Crystal record: Rb2TaF2Br4 (C2/m)

The starting structure is a calculated one, made by putting other elements into a structure from the Materials Project or the Crystallography Open Database and relaxing it with the learned potential PET-OMat.

We optimised the atoms and lattice with plane-wave r2SCAN in our DFT code, keeping the symmetry. For comparison we relaxed it with PBEsol (our DFT code) and the machine-learned potential PET-MAD-S 1.6.

Computing times, on virtual CPUs of a shared AMD EPYC server
Method | k-points | One run
r2SCAN (our DFT code) | 5×5×6 | 89 s on 1 CPU
r2SCAN (VASP) | 5×5×6 | not given
PBEsol (our DFT code) | 5×5×6 | 41 s on 1 CPU
r2SCAN+D3(BJ)-ATM (our DFT code) | 5×5×6 | 1.8 min on 2 CPUs
HSE06 (our DFT code) | 5×5×6 | 45 s on 6 CPUs
HSE03+SOC (our DFT code) | 5×5×6 | 1.9 min on 16 CPUs
PET-MAD-S 1.6 | n/a | under 1 s on 1 CPU
One run is the wall time to compute the 9-atom cell from scratch, at fixed geometry with those k-points, plus any analysis of its bands, orbitals and charges, which differs between methods.

The formation energy's elemental references include the Br2 molecule. The density of states is a broadened average over interpolated bands, and can be 20% or more from the value at the Fermi level itself.

Formation energy (eV/atom): r2SCAN gives −2.186, PBEsol gives −1.983, PET-MAD-S 1.6 gives −2.186
Volume per atom (Å³): r2SCAN gives 30.03, PBEsol gives 29.23, PET-MAD-S 1.6 gives 30.32
Bulk modulus (GPa): PBEsol gives 10, PET-MAD-S 1.6 gives 11
Density of states at E_F (states/eV per atom): r2SCAN gives 0.49, PBEsol gives 0.45
Shear modulus (GPa): PBEsol gives 5, PET-MAD-S 1.6 gives 7
Debye temperature from elasticity (K): PBEsol gives 117, PET-MAD-S 1.6 gives 131
Highest phonon at Γ (cm⁻¹): PBEsol gives 588, PET-MAD-S 1.6 gives 589

It has no band gap in r2SCAN, and the states at the Fermi level are mainly Ta d. It has none in HSE06 or HSE03+SOC either.

At 0 K, PBEsol finds no imaginary vibration at the zone centre.

The crystal is monoclinic, C2/m (No. 12), with a = 9.549 Å, b = 10.589 Å, c = 7.019 Å, β = 130.4°. Its sites are F 4i (0.148, 0, 0.405); Br 4h (0, 0.2455, 1/2), 4i (0.715, 0, 0.027); Rb 4g (0, 0.2127, 0); Ta 2c (0, 0, 1/2).